Relaxed structures: Zr3N2O3

In Zr3N2O3, every Zr atom was replaced by Ge or Hf. Each began in the structure of Zr3N2O3, and the atoms and the lattice relaxed within its symmetry.

Zr3N2O3 (Cmc21), relaxed in PBE (GPAW):
{"group": "Cmc2_1", "cell": {"a": 3.975, "b": 10.749, "c": 10.818}, "sites": [["N", "4a", 0, 0.048, 0.1134], ["N", "4a", 0, 0.2926, 0.4249], ["O", "4a", 0, 0.0431, 0.3828], ["O", "4a", 0, 0.2461, 0.7398], ["O", "4a", 0, 0.3091, 0.0816], ["Zr", "4a", 0, 0.1356, 0.5603], ["Zr", "4a", 0, 0.137, 0.9459], ["Zr", "4a", 0, 0.1843, 0.2512]]}

Ge3N2O3 (Cmc21), unstable to distortion according to a learned potential, relaxed in r2SCAN (VASP):
{"group": "Cmc2_1", "cell": {"a": 3.516, "b": 9.8, "c": 10.018}, "sites": [["Ge", "4a", 0, 0.1268, 0.5644], ["Ge", "4a", 0, 0.1409, 0.9568], ["Ge", "4a", 0, 0.1706, 0.26], ["N", "4a", 0, 0.0532, 0.1183], ["N", "4a", 0, 0.2892, 0.4189], ["O", "4a", 0, 0.0365, 0.3889], ["O", "4a", 0, 0.2504, 0.7276], ["O", "4a", 0, 0.3226, 0.065]]}

Ge3N2O3 (Cmc21), unstable to distortion according to a learned potential, relaxed in PBE (GPAW):
{"group": "Cmc2_1", "cell": {"a": 3.601, "b": 9.91, "c": 10.074}, "sites": [["Ge", "4a", 0, 0.1273, 0.5623], ["Ge", "4a", 0, 0.1422, 0.9541], ["Ge", "4a", 0, 0.1722, 0.2574], ["N", "4a", 0, 0.0533, 0.1161], ["N", "4a", 0, 0.2864, 0.421], ["O", "4a", 0, 0.0359, 0.3873], ["O", "4a", 0, 0.2484, 0.7318], ["O", "4a", 0, 0.3203, 0.07]]}

Hf3N2O3 (Cmc21), relaxed in r2SCAN (VASP):
{"group": "Cmc2_1", "cell": {"a": 3.928, "b": 10.579, "c": 10.66}, "sites": [["Hf", "4a", 0, 0.1358, 0.9458], ["Hf", "4a", 0, 0.1369, 0.5607], ["Hf", "4a", 0, 0.1849, 0.2509], ["N", "4a", 0, 0.0472, 0.1146], ["N", "4a", 0, 0.2946, 0.4244], ["O", "4a", 0, 0.0444, 0.3831], ["O", "4a", 0, 0.2456, 0.7393], ["O", "4a", 0, 0.3087, 0.0811]]}

Hf3N2O3 (Cmc21), relaxed in PBE (GPAW):
{"group": "Cmc2_1", "cell": {"a": 3.977, "b": 10.694, "c": 10.778}, "sites": [["Hf", "4a", 0, 0.1364, 0.5601], ["Hf", "4a", 0, 0.1367, 0.9464], ["Hf", "4a", 0, 0.1854, 0.2509], ["N", "4a", 0, 0.0477, 0.1146], ["N", "4a", 0, 0.2939, 0.4248], ["O", "4a", 0, 0.0436, 0.3826], ["O", "4a", 0, 0.2452, 0.7392], ["O", "4a", 0, 0.3095, 0.0814]]}
